Relaxed structures: In5GaTe6

In a sheet of In5GaTe6, a fraction x of the Ga atoms was replaced by Al. Every composition used one cell of 24 atoms with 2 of these sites, and the atoms and the in-plane lattice relaxed.

A sheet of In10AlGaTe12, relaxed in r2SCAN:
24
Lattice="-11.3609 0.0041 0 1.6198 -8.4306 0 0 0 18.6525" pbc="T T F"
Te -4.066 -5.15 6.506
Te -4.872 -0.936 6.507
Te -7.346 -7.967 6.594
Te -8.177 -3.756 6.581
Te 0.032 -6.532 6.669
Te -0.77 -2.352 6.668
In -2.461 -7.027 7.915
In -6.492 -5.603 7.912
In -3.268 -2.814 7.915
In -7.295 -1.415 7.911
In -0.005 -0.001 8.068
In -10.534 -4.208 8.159
Ga -9.704 -8.42 10.701
In -2.469 -7.027 10.7
In -6.51 -5.622 10.699
In -3.279 -2.818 10.7
In -7.32 -1.404 10.697
Al -10.528 -4.207 10.833
Te 0.091 -6.558 11.934
Te -0.726 -2.307 11.935
Te -7.421 -7.982 12.029
Te -4.075 -5.153 12.136
Te -8.21 -3.762 12.062
Te -4.883 -0.936 12.13

A sheet of In10AlGaTe12, relaxed in PBEsol:
24
Lattice="-11.2294 0.006 0 1.6025 -8.339 0 0 0 18.6525" pbc="T T F"
Te -4.018 -5.094 6.503
Te -4.815 -0.925 6.506
Te -7.262 -7.879 6.591
Te -8.087 -3.715 6.575
Te 0.036 -6.458 6.661
Te -0.756 -2.328 6.661
In -2.431 -6.949 7.926
In -6.417 -5.539 7.924
In -3.229 -2.783 7.926
In -7.211 -1.4 7.923
In -0.006 -0.001 8.077
In -10.412 -4.161 8.163
Ga -9.595 -8.327 10.692
In -2.438 -6.948 10.689
In -6.433 -5.558 10.689
In -3.239 -2.787 10.69
In -7.234 -1.389 10.687
Al -10.406 -4.16 10.819
Te 0.091 -6.49 11.946
Te -0.72 -2.278 11.945
Te -7.333 -7.894 12.032
Te -4.026 -5.096 12.137
Te -8.109 -3.718 12.072
Te -4.825 -0.924 12.129

A sheet of In5AlTe6, relaxed in r2SCAN:
24
Lattice="-11.3594 0.0036 0 1.6192 -8.428 0 0 0 18.6648" pbc="T T F"
Te -4.064 -5.149 6.509
Te -4.873 -0.935 6.509
Te -7.368 -7.969 6.589
Te -8.177 -3.755 6.589
Te 0.051 -6.545 6.668
Te -0.759 -2.331 6.668
In -2.442 -7.023 7.9
In -6.495 -5.617 7.9
In -3.252 -2.809 7.9
In -7.304 -1.403 7.9
In 0.81 -4.214 8.146
In 0 0 8.146
In -2.479 -7.029 10.686
In -6.51 -5.619 10.688
In -3.288 -2.815 10.686
In -7.319 -1.405 10.688
Al -9.708 -8.419 10.823
Al -10.518 -4.205 10.823
Te 0.076 -6.54 11.957
Te -0.734 -2.326 11.957
Te -7.397 -7.975 12.061
Te -4.075 -5.151 12.128
Te -8.207 -3.761 12.061
Te -4.884 -0.937 12.128

A sheet of In5AlTe6, relaxed in PBEsol:
24
Lattice="-11.2256 0.0058 0 1.6018 -8.3361 0 0 0 18.6648" pbc="T T F"
Te -4.016 -5.092 6.507
Te -4.817 -0.924 6.507
Te -7.284 -7.882 6.584
Te -8.085 -3.713 6.584
Te 0.057 -6.472 6.659
Te -0.744 -2.304 6.659
In -2.411 -6.945 7.911
In -6.419 -5.554 7.913
In -3.212 -2.777 7.911
In -7.22 -1.386 7.913
In 0.8 -4.169 8.15
In -0.001 0 8.15
In -2.444 -6.951 10.675
In -6.434 -5.557 10.679
In -3.245 -2.783 10.675
In -7.235 -1.389 10.679
Al -9.594 -8.325 10.809
Al -10.395 -4.157 10.809
Te 0.073 -6.47 11.972
Te -0.728 -2.302 11.972
Te -7.304 -7.885 12.07
Te -4.025 -5.094 12.126
Te -8.105 -3.717 12.07
Te -4.826 -0.925 12.126
